Crystal record: Hg3CdS2Te2 (P4/mmm)

This crystal was modelled from Pb3SnS2Te2 (P4/mmm; itself made from Pb3SnTe4 by substitution) by replacing Sn by Hg, then replacing Hg by Cd, then replacing Pb by Hg.

Method
PBE: plane-wave DFT (VASP), gave the structure
PET-MAD-S 1.6: machine-learned potential, relaxed for itself

Computing times, on virtual CPUs of a shared server
Method | k-points | One run
PBE (VASP) | 9×9×3 | 3.2 min on 1 CPU
SCAN (VASP) | 9×9×3 | 4.7 min on 2 CPUs
PET-MAD-S 1.6 | n/a | under 1 s on 1 CPU
One run is the wall time to compute the 8-atom cell from scratch, at fixed geometry with those k-points, plus any analysis of its bands, orbitals and charges, which differs between methods.

A machine-learned potential finds that this structure, once disturbed, distorts and gains at least 122 meV per atom. The density of states is a broadened average over interpolated bands, and can be 20% or more from the value at the Fermi level itself. The formation energy's elemental references include the S8 molecule.

Properties
Formation energy (eV/atom): PBE gives −0.016, PET-MAD-S 1.6 gives −0.128
Volume per atom (Å³): PBE gives 25.65, PET-MAD-S 1.6 gives 24.98
Density of states at E_F (states/eV per atom): PBE gives 0.51

It has no band gap in PBE, and the states at the Fermi level are mainly S p and Te p.

Stability
At 0 K, PET-MAD-S 1.6 finds it unstable, with imaginary vibration at the zone centre (down to 34i cm⁻¹).

Structure
The crystal is tetragonal (P4/mmm). Its primitive cell in fractional coordinates:
a, b, c = 4.172, 4.172, 11.791 Å; α, β, γ = 90°, 90°, 90°
S 0 0 0.2337
S 0 0 0.7663
Cd 0 0 0
Te 0.5 0.5 0
Te 0.5 0.5 0.5
Hg 0.5 0.5 0.7523
Hg 0 0 0.5
Hg 0.5 0.5 0.2477